Relaxed structures: BAs

Biaxial strain was applied to BAs in the (001) plane. Positive strain is tensile. The atoms and the rest of the lattice relaxed, so that the only stress is the imposed one.

BAs (F-43m), -2.4% biaxial strain in the (001) plane, relaxed in PBEsol (Quantum ESPRESSO):
{"group": "I-4m2", "cell": {"a": 3.299, "c": 4.841}, "sites": [["As", "2a", 0, 0, 0], ["B", "2d", 0, 0.5, 0.75]]}

BAs (F-43m), -2.4% biaxial strain in the (001) plane, relaxed in PBE+D3 (VASP):
{"group": "I-4m2", "cell": {"a": 3.305, "c": 4.847}, "sites": [["As", "2a", 0, 0, 0], ["B", "2d", 0, 0.5, 0.75]]}

BAs (F-43m), -2.4% biaxial strain in the (001) plane, relaxed in r2SCAN (GPAW):
{"group": "I-4m2", "cell": {"a": 3.302, "c": 4.839}, "sites": [["As", "2a", 0, 0, 0], ["B", "2d", 0, 0.5, 0.75]]}

BAs (F-43m), -1.2% biaxial strain in the (001) plane, relaxed in PBEsol (Quantum ESPRESSO):
{"group": "I-4m2", "cell": {"a": 3.34, "c": 4.811}, "sites": [["As", "2a", 0, 0, 0], ["B", "2d", 0, 0.5, 0.75]]}

BAs (F-43m), -1.2% biaxial strain in the (001) plane, relaxed in PBE+D3 (VASP):
{"group": "I-4m2", "cell": {"a": 3.346, "c": 4.818}, "sites": [["As", "2a", 0, 0, 0], ["B", "2d", 0, 0.5, 0.75]]}

BAs (F-43m), -1.2% biaxial strain in the (001) plane, relaxed in r2SCAN (GPAW):
{"group": "I-4m2", "cell": {"a": 3.343, "c": 4.812}, "sites": [["As", "2a", 0, 0, 0], ["B", "2d", 0, 0.5, 0.75]]}

BAs (F-43m), +1.2% biaxial strain in the (001) plane, relaxed in PBEsol (Quantum ESPRESSO):
{"group": "I-4m2", "cell": {"a": 3.421, "c": 4.75}, "sites": [["As", "2a", 0, 0, 0], ["B", "2d", 0, 0.5, 0.75]]}

BAs (F-43m), +1.2% biaxial strain in the (001) plane, relaxed in PBE+D3 (VASP):
{"group": "I-4m2", "cell": {"a": 3.427, "c": 4.761}, "sites": [["As", "2a", 0, 0, 0], ["B", "2d", 0, 0.5, 0.75]]}

BAs (F-43m), +1.2% biaxial strain in the (001) plane, relaxed in r2SCAN (GPAW):
{"group": "I-4m2", "cell": {"a": 3.424, "c": 4.758}, "sites": [["As", "2a", 0, 0, 0], ["B", "2d", 0, 0.5, 0.75]]}

BAs (F-43m), +2.4% biaxial strain in the (001) plane, relaxed in PBEsol (Quantum ESPRESSO):
{"group": "I-4m2", "cell": {"a": 3.461, "c": 4.72}, "sites": [["As", "2a", 0, 0, 0], ["B", "2d", 0, 0.5, 0.75]]}

BAs (F-43m), +2.4% biaxial strain in the (001) plane, relaxed in PBE+D3 (VASP):
{"group": "I-4m2", "cell": {"a": 3.468, "c": 4.733}, "sites": [["As", "2a", 0, 0, 0], ["B", "2d", 0, 0.5, 0.75]]}

BAs (F-43m), +2.4% biaxial strain in the (001) plane, relaxed in r2SCAN (GPAW):
{"group": "I-4m2", "cell": {"a": 3.465, "c": 4.731}, "sites": [["As", "2a", 0, 0, 0], ["B", "2d", 0, 0.5, 0.75]]}

BAs (F-43m), +2.4% biaxial strain in the (001) plane, other dimensions held, relaxed in PBEsol (Quantum ESPRESSO):
{"group": "I-4m2", "cell": {"a": 3.461, "c": 4.781}, "sites": [["As", "2a", 0, 0, 0], ["B", "2d", 0, 0.5, 0.75]]}

BAs (F-43m), +2.4% biaxial strain in the (001) plane, other dimensions held, relaxed in PBE+D3 (VASP):
{"group": "I-4m2", "cell": {"a": 3.468, "c": 4.79}, "sites": [["As", "2a", 0, 0, 0], ["B", "2d", 0, 0.5, 0.75]]}

BAs (F-43m), +2.4% biaxial strain in the (001) plane, other dimensions held, relaxed in r2SCAN (GPAW):
{"group": "I-4m2", "cell": {"a": 3.465, "c": 4.785}, "sites": [["As", "2a", 0, 0, 0], ["B", "2d", 0, 0.5, 0.75]]}
